Relaxed structures: GaAlN2

The amount of C in GaAlN2 was varied, by putting it in place of one N atom (site 5 of 8) in cells of 48 and 16 atoms. In each cell the atoms and the lattice relaxed.

GaAlN2 (P3m1), relaxed in r2SCAN (VASP):
{"group": "P3m1", "cell": {"a": 3.147, "c": 20.359}, "sites": [["Al", "1a", 0, 0, 0.1295], ["Al", "1a", 0, 0, 0.3727], ["Al", "1c", "2/3", "1/3", 0.2511], ["Al", "1c", "2/3", "1/3", 0.4942], ["Ga", "1a", 0, 0, 0.6197], ["Ga", "1a", 0, 0, 0.8763], ["Ga", "1c", "2/3", "1/3", 0.0048], ["Ga", "1c", "2/3", "1/3", 0.7479], ["N", "1a", 0, 0, 0.2225], ["N", "1a", 0, 0, 0.4656], ["N", "1a", 0, 0, 0.716], ["N", "1a", 0, 0, 0.9727], ["N", "1c", "2/3", "1/3", 0.1014], ["N", "1c", "2/3", "1/3", 0.3441], ["N", "1c", "2/3", "1/3", 0.5872], ["N", "1c", "2/3", "1/3", 0.8443]]}

GaAlN2 (P3m1), relaxed in PBEsol (VASP):
{"group": "P3m1", "cell": {"a": 3.147, "c": 20.351}, "sites": [["Al", "1a", 0, 0, 0.1289], ["Al", "1a", 0, 0, 0.3729], ["Al", "1c", "2/3", "1/3", 0.2509], ["Al", "1c", "2/3", "1/3", 0.4948], ["Ga", "1a", 0, 0, 0.6203], ["Ga", "1a", 0, 0, 0.876], ["Ga", "1c", "2/3", "1/3", 0.0041], ["Ga", "1c", "2/3", "1/3", 0.7481], ["N", "1a", 0, 0, 0.2221], ["N", "1a", 0, 0, 0.4661], ["N", "1a", 0, 0, 0.7164], ["N", "1a", 0, 0, 0.9722], ["N", "1c", "2/3", "1/3", 0.1006], ["N", "1c", "2/3", "1/3", 0.3441], ["N", "1c", "2/3", "1/3", 0.5881], ["N", "1c", "2/3", "1/3", 0.8443]]}

C substituting for N (site 5 of 8) in GaAlN2 (P3m1), 4.17% C, relaxed in r2SCAN (VASP):
{"group": "P31m", "cell": {"a": 5.451, "c": 20.447}, "sites": [["Al", "1a", 0, 0, 0.6279], ["Al", "1a", 0, 0, 0.8702], ["Al", "2b", "1/3", "2/3", 0.628], ["Al", "2b", "1/3", "2/3", 0.8703], ["Al", "3c", 0, 0.3333, 0.7491], ["Al", "3c", 0, 0.3339, 0.5069], ["C", "1a", 0, 0, 0.2852], ["Ga", "1a", 0, 0, 0.1232], ["Ga", "1a", 0, 0, 0.3808], ["Ga", "2b", "1/3", "2/3", 0.1219], ["Ga", "2b", "1/3", "2/3", 0.381], ["Ga", "3c", 0, 0.3323, 0.2503], ["Ga", "3c", 0, 0.3328, 0.9945], ["N", "1a", 0, 0, 0.027], ["N", "1a", 0, 0, 0.5352], ["N", "1a", 0, 0, 0.7777], ["N", "2b", "1/3", "2/3", 0.0262], ["N", "2b", "1/3", "2/3", 0.2839], ["N", "2b", "1/3", "2/3", 0.5356], ["N", "2b", "1/3", "2/3", 0.7777], ["N", "3c", 0, 0.3331, 0.8983], ["N", "3c", 0, 0.3332, 0.6566], ["N", "3c", 0, 0.3356, 0.4144], ["N", "3c", 0, 0.3358, 0.1542]]}

C substituting for N (site 5 of 8) in GaAlN2 (P3m1), 4.17% C, relaxed in PBEsol (VASP):
{"group": "P31m", "cell": {"a": 5.45, "c": 20.446}, "sites": [["Al", "1a", 0, 0, 0.6277], ["Al", "1a", 0, 0, 0.8708], ["Al", "2b", "1/3", "2/3", 0.6279], ["Al", "2b", "1/3", "2/3", 0.8709], ["Al", "3c", 0, 0.3333, 0.7493], ["Al", "3c", 0, 0.334, 0.5064], ["C", "1a", 0, 0, 0.2849], ["Ga", "1a", 0, 0, 0.1235], ["Ga", "1a", 0, 0, 0.3803], ["Ga", "2b", "1/3", "2/3", 0.1221], ["Ga", "2b", "1/3", "2/3", 0.3804], ["Ga", "3c", 0, 0.3323, 0.2502], ["Ga", "3c", 0, 0.3328, 0.995], ["N", "1a", 0, 0, 0.0275], ["N", "1a", 0, 0, 0.5348], ["N", "1a", 0, 0, 0.778], ["N", "2b", "1/3", "2/3", 0.0266], ["N", "2b", "1/3", "2/3", 0.2836], ["N", "2b", "1/3", "2/3", 0.5352], ["N", "2b", "1/3", "2/3", 0.7781], ["N", "3c", 0, 0.3331, 0.8991], ["N", "3c", 0, 0.3332, 0.6566], ["N", "3c", 0, 0.3357, 0.4136], ["N", "3c", 0, 0.3358, 0.1542]]}

C substituting for N (site 5 of 8) in GaAlN2 (P3m1), 12.5% C, spin-polarized, relaxed in r2SCAN (VASP):
16
Lattice="3.1425 0 0 -1.5712 2.7215 0 0 0 20.6698" pbc="T T T"
Ga 1.571 0.907 0.154
N 1.571 0.907 2.115
Al 0 0 2.701
N 0 0 4.587
Al 1.571 0.907 5.184
N 1.571 0.907 7.07
Al 0 0 7.667
N 0 0 9.553
Al 1.571 0.907 10.148
N 1.571 0.907 12.033
Ga 0 0 12.736
C 0 0 14.742
Ga 1.571 0.907 15.589
N 1.571 0.907 17.544
Ga 0 0 18.206
N 0 0 20.16

C substituting for N (site 5 of 8) in GaAlN2 (P3m1), 12.5% C, spin-polarized, relaxed in PBEsol (VASP):
16
Lattice="3.1417 0 0 -1.5709 2.7208 0 0 0 20.6663" pbc="T T T"
Ga 1.571 0.907 0.143
N 1.571 0.907 2.098
Al 0 0 2.687
N 0 0 4.579
Al 1.571 0.907 5.178
N 1.571 0.907 7.069
Al 0 0 7.669
N 0 0 9.559
Al 1.571 0.907 10.157
N 1.571 0.907 12.048
Ga 0 0 12.75
C 0 0 14.747
Ga 1.571 0.907 15.59
N 1.571 0.907 17.54
Ga 0 0 18.199
N 0 0 20.149
